Relaxed structures: HfSeTe

Sheets with different numbers of (100) layers were taken from layered HfSeTe, stacked as in the bulk. Indices refer to the conventional cell of the ordered crystal (P21/m). On the hexagonal axes of the simpler crystal in which Se and Te aren't told apart, (100) is of the type {0001}. Each sheet stands free in vacuum, and its atoms and in-plane lattice relaxed.

HfSeTe (P21/m), relaxed in rev-vdW-DF2 (Quantum ESPRESSO):
{"group": "P2_1/m", "cell": {"a": 6.602, "b": 3.836, "c": 6.639, "beta": 91.88}, "sites": [["Hf", "2e", 0.0038, 0.25, 0.2404], ["Se", "2e", 0.2359, 0.75, 0.0922], ["Te", "2e", 0.272, 0.25, 0.5918]]}

A sheet of HfSeTe (P21/m), 1 layer, relaxed in r2SCAN+D3(BJ) (VASP):
6
Lattice="3.8759 0 0 0 6.6852 0 0 0 16.5917" pbc="T T F"
Te 0.969 2.799 6.508
Se 2.907 6.105 6.797
Hf 2.907 1.615 8.304
Hf 0.969 5.07 8.287
Se 0.969 0.58 9.794
Te 2.907 3.886 10.084

A sheet of HfSeTe (P21/m), 1 layer, relaxed in rev-vdW-DF2 (Quantum ESPRESSO):
6
Lattice="3.8439 0 0 0 6.6449 0 0 0 16.5917" pbc="T T F"
Te 0.961 2.784 6.484
Se 2.883 6.069 6.765
Hf 2.883 1.603 8.307
Hf 0.961 5.042 8.285
Se 0.961 0.576 9.826
Te 2.883 3.861 10.108

A sheet of HfSeTe (P21/m), 2 layers, relaxed in r2SCAN+D3(BJ) (VASP):
12
Lattice="3.8705 0 0 0 6.68 0 0 0 23.1711" pbc="T T F"
Te 0.968 2.805 6.475
Se 2.903 6.122 6.752
Hf 0.968 5.083 8.241
Hf 2.903 1.625 8.277
Se 0.968 0.586 9.771
Te 2.903 3.905 10.031
Te 0.968 2.565 13.14
Se 2.903 5.885 13.4
Hf 2.903 1.388 14.931
Hf 0.968 4.846 14.894
Se 0.968 0.348 16.419
Te 2.903 3.665 16.696

A sheet of HfSeTe (P21/m), 2 layers, relaxed in rev-vdW-DF2 (Quantum ESPRESSO):
12
Lattice="3.8405 0 0 0 6.639 0 0 0 23.1711" pbc="T T F"
Te 0.96 2.771 6.467
Se 2.88 6.072 6.734
Hf 0.96 5.037 8.25
Hf 2.88 1.597 8.303
Se 0.96 0.564 9.825
Te 2.88 3.867 10.073
Te 0.96 2.564 13.098
Se 2.88 5.867 13.346
Hf 2.88 1.394 14.922
Hf 0.96 4.833 14.868
Se 0.96 0.359 16.437
Te 2.88 3.66 16.704
